Relaxed structures: Nb5N6

Biaxial strain was applied to Nb5N6 in the (0001) plane. Positive strain is tensile. The atoms and the rest of the lattice relaxed, so that the only stress is the imposed one.

Nb5N6 (P63/mcm), -3% biaxial strain in the (0001) plane, relaxed in r2SCAN (VASP):
{"group": "P6_3/mcm", "cell": {"a": 5.053, "c": 10.594}, "sites": [["N", "12k", 0, 0.3375, 0.6224], ["Nb", "4d", "1/3", "2/3", 0], ["Nb", "6g", 0, 0.3263, 0.25]]}

Nb5N6 (P63/mcm), -3% biaxial strain in the (0001) plane, relaxed in PBEsol (Quantum ESPRESSO):
{"group": "P6_3/mcm", "cell": {"a": 5.024, "c": 10.506}, "sites": [["N", "12k", 0, 0.3348, 0.6227], ["Nb", "4d", "1/3", "2/3", 0], ["Nb", "6g", 0, 0.3271, 0.25]]}

Nb5N6 (P63/mcm), -1.5% biaxial strain in the (0001) plane, relaxed in r2SCAN (VASP):
{"group": "P6_3/mcm", "cell": {"a": 5.131, "c": 10.499}, "sites": [["N", "12k", 0, 0.3394, 0.6223], ["Nb", "4d", "1/3", "2/3", 0], ["Nb", "6g", 0, 0.3253, 0.25]]}

Nb5N6 (P63/mcm), -1.5% biaxial strain in the (0001) plane, relaxed in PBEsol (Quantum ESPRESSO):
{"group": "P6_3/mcm", "cell": {"a": 5.101, "c": 10.406}, "sites": [["N", "12k", 0, 0.3366, 0.6227], ["Nb", "4d", "1/3", "2/3", 0], ["Nb", "6g", 0, 0.3262, 0.25]]}

Nb5N6 (P63/mcm), +1.5% biaxial strain in the (0001) plane, relaxed in r2SCAN (VASP):
{"group": "P6_3/mcm", "cell": {"a": 5.287, "c": 10.315}, "sites": [["N", "12k", 0, 0.3433, 0.6219], ["Nb", "4d", "1/3", "2/3", 0], ["Nb", "6g", 0, 0.3232, 0.25]]}

Nb5N6 (P63/mcm), +1.5% biaxial strain in the (0001) plane, relaxed in PBEsol (Quantum ESPRESSO):
{"group": "P6_3/mcm", "cell": {"a": 5.257, "c": 10.214}, "sites": [["N", "12k", 0, 0.3404, 0.6224], ["Nb", "4d", "1/3", "2/3", 0], ["Nb", "6g", 0, 0.3241, 0.25]]}

Nb5N6 (P63/mcm), +3% biaxial strain in the (0001) plane, relaxed in r2SCAN (VASP):
{"group": "P6_3/mcm", "cell": {"a": 5.365, "c": 10.223}, "sites": [["N", "12k", 0, 0.3454, 0.6216], ["Nb", "4d", "1/3", "2/3", 0], ["Nb", "6g", 0, 0.3219, 0.25]]}

Nb5N6 (P63/mcm), +3% biaxial strain in the (0001) plane, relaxed in PBEsol (Quantum ESPRESSO):
{"group": "P6_3/mcm", "cell": {"a": 5.334, "c": 10.118}, "sites": [["N", "12k", 0, 0.3424, 0.6221], ["Nb", "4d", "1/3", "2/3", 0], ["Nb", "6g", 0, 0.323, 0.25]]}

Nb5N6 (P63/mcm), +3% biaxial strain in the (0001) plane, other dimensions held, relaxed in r2SCAN (VASP):
{"group": "P6_3/mcm", "cell": {"a": 5.365, "c": 10.406}, "sites": [["N", "12k", 0, 0.3469, 0.6223], ["Nb", "4d", "1/3", "2/3", 0], ["Nb", "6g", 0, 0.3222, 0.25]]}

Nb5N6 (P63/mcm), +3% biaxial strain in the (0001) plane, other dimensions held, relaxed in PBEsol (Quantum ESPRESSO):
{"group": "P6_3/mcm", "cell": {"a": 5.334, "c": 10.31}, "sites": [["N", "12k", 0, 0.344, 0.6229], ["Nb", "4d", "1/3", "2/3", 0], ["Nb", "6g", 0, 0.3232, 0.25]]}
